Crystal record: Ba4La2Fe6O13 (Fmmm)

The starting structure is that of Ba4La2Cu6O13 (Fmmm), with Cu replaced by Fe.

VASP relaxed the atoms and the lattice in PBE+U, with PBE PAW potentials (O, Fe_pv, Ba_sv_GW, La), a 520 eV cutoff, Gaussian smearing of 0.05 eV, U = 5.3 eV on Fe d and 4×4×4 k-points along the computed cell's own vectors. r2SCAN was run once at that geometry, with no U, from the same starting spins. The spins are collinear and spin–orbit coupling is left out, so no moment has an orbital part. An atom's moment is the part within a sphere round it, so the atoms' moments needn't add up to the cell's. In a test, such moments on V to Ni lay typically 0.2 to 0.4 μB from measured ordered moments. In a test, a search of spin orders like the one below ended with antiparallel spins for three in four known antiferromagnets, and with parallel ones for seven in eight ferromagnets.

Computing times, on virtual CPUs of a shared Intel Xeon server
Method | k-points | Work | Runs | Total CPU time
PBE+U (VASP) | 4×4×4 | 1 cell of 25 atoms, relaxed | 9 | 21 h
r2SCAN (VASP) | 4×4×4 | 1 cell of 25 atoms, fixed geometry | 1 | 3.4 h
A total includes any relaxation, mostly from another method's geometry, and further runs for band edges, spin states, other properties or references, whose cells and meshes can differ.

The PBE+U formation energy is against the pure elements, each relaxed by the same method but with no U on Fe. It includes the fitted corrections of Wang et al. (2021) that the Materials Project uses: −0.687 eV for each O and −2.256 eV for each Fe. In a test on known compounds, such values lay typically 0.05 eV per atom from measured enthalpies, and over 0.18 in one case of ten. It doesn't show whether the crystal is stable against other compounds.

The crystal is orthorhombic (Fmmm). Its 25-atom cell in fractional coordinates:
a, b, c = 5.831, 5.831, 12.372 Å; α, β, γ = 102.44°, 77.56°, 85.05°
O 0.6802 0.3198 0.6395
O 0.1858 0.8142 0.6284
O 0.1849 0.3151 0.6302
O 0.6849 0.8151 0.6302
O 0.8142 0.1858 0.3716
O 0.3198 0.6802 0.3605
O 0.3151 0.1849 0.3698
O 0.8151 0.6849 0.3698
O 0.8685 0.7164 0.8478
O 0.2836 0.1315 0.8478
O 0.1315 0.2836 0.1522
O 0.7164 0.8685 0.1522
O 0.5 0.5 0
Fe 0.9201 0.581 0.6609
Fe 0.419 0.0799 0.6609
Fe 0.0799 0.419 0.3391
Fe 0.581 0.9201 0.3391
Fe 0.2767 0.2767 0
Fe 0.7233 0.7233 0
Ba 0.8478 0.1522 0.8069
Ba 0.3453 0.6547 0.8069
Ba 0.1522 0.8478 0.1931
Ba 0.6547 0.3453 0.1931
La 0 0 0.5
La 0.5 0.5 0.5

Spin moments in μB, in the same order of atoms:
PBE+U: 0.00 0.00 0.00 0.00 0.00 0.00 0.00 0.00 −0.05 0.05 0.05 −0.05 0.00 3.65 −3.65 −3.65 3.65 3.62 −3.62 0.00 0.00 0.00 0.00 0.00 0.00
r2SCAN: 0.00 0.00 0.00 0.00 0.00 0.00 0.00 0.00 −0.10 0.10 0.10 −0.10 0.00 3.46 −3.46 −3.46 3.46 3.42 −3.42 0.00 0.00 0.00 0.00 0.00 0.00

Net spin moment of the 25-atom cell: PBE+U gives 0.00 μB, r2SCAN gives 0.01 μB
Formation energy: PBE+U gives −2.442 eV/atom
Volume: PBE+U gives 15.89 Å³ per atom

In PBE+U the state given has antiparallel spins that cancel, and a gap at the computed k-points. Its spins started with sizes of 5 μB on Fe. The crystal was first relaxed from a start with parallel spins, and two other patterns of signs were then tried at that geometry. The lower lay 52 meV per atom of Fe below the first state, so it was relaxed in its turn and is the one given. The first had parallel spins, with a net moment of 24.00 μB for this cell. An order that wasn't tried may lie lower. The relaxation kept the symmetry of the atoms and their starting spins. Any distortions of under 0.02 Å were then averaged out.